Crystal record: Sr2Sn4Te5S (C2/m)

This crystal was derived from SrSn2Te3 (Immm) by replacing 16.7% of the Te by S in an ordered pattern.

Our DFT code relaxed the cell in r2SCAN, with our DFT code's soft PAW datasets, plane waves to 500 eV, Gaussian smearing of 0.02 eV. That geometry also served for the hybrid HSE06 (our DFT code). A copy was also relaxed with PBEsol (our DFT code).

Computing times, on virtual CPUs of a shared AMD EPYC server
Method | k-points | One run
r2SCAN (our DFT code) | 4×3×4 | 90 s on 1 CPU
PBEsol (our DFT code) | 4×3×4 | 52 s on 1 CPU
revTPSS (VASP) | 4×3×4 | not given
HSE06 (our DFT code) | 2×2×2 | 57 s on 1 CPU
One run is the wall time to compute the 12-atom cell from scratch, at fixed geometry with those k-points, plus any analysis of its bands, orbitals and charges, which differs between methods.

Spin-orbit coupling is left out of the properties listed below, though the crystal holds Te. The formation energy's elemental references include the S8 molecule.

data_Sr2Sn4Te5S
_symmetry_space_group_name_H-M 'C2/m'
_symmetry_Int_Tables_number 12
_cell_length_a 7.821
_cell_length_b 13.656
_cell_length_c 7.824
_cell_angle_alpha 90
_cell_angle_beta 109.19
_cell_angle_gamma 90
loop_
_atom_site_label
_atom_site_fract_x
_atom_site_fract_y
_atom_site_fract_z
Sr1 0.2298 0 0.2638
Sn1 0.2558 0.3411 0.2562
S1 0 0 0.5
Te1 0 0.5 0
Te2 0 0.3274 0.5
Te3 0 0.1792 0

Sr has 1 S at 2.97 and 5 Te at 3.30 to 3.40 Å; Sn has 1 S at 3.10 and 5 Te at 3.18 to 3.21 Å.

Band gap (eV): r2SCAN gives 0.70, HSE06 gives 0.89, PBEsol gives 0.43
Formation energy (eV/atom): r2SCAN gives −0.848, PBEsol gives −0.775
Volume per atom (Å³): r2SCAN gives 32.88, PBEsol gives 31.56
Bulk modulus (GPa): PBEsol gives 44
Harmonic-mean electron mass (m_e): r2SCAN gives 0.158, PBEsol gives 0.142
Harmonic-mean hole mass (m_e): r2SCAN gives 0.11, PBEsol gives 0.10

In r2SCAN the gap is indirect; the valence edge is mainly Te p and Sn s; the conduction edge is mainly Sn p.

At 0 K, r2SCAN finds it unstable, with imaginary vibration at the zone centre (down to 79i cm⁻¹).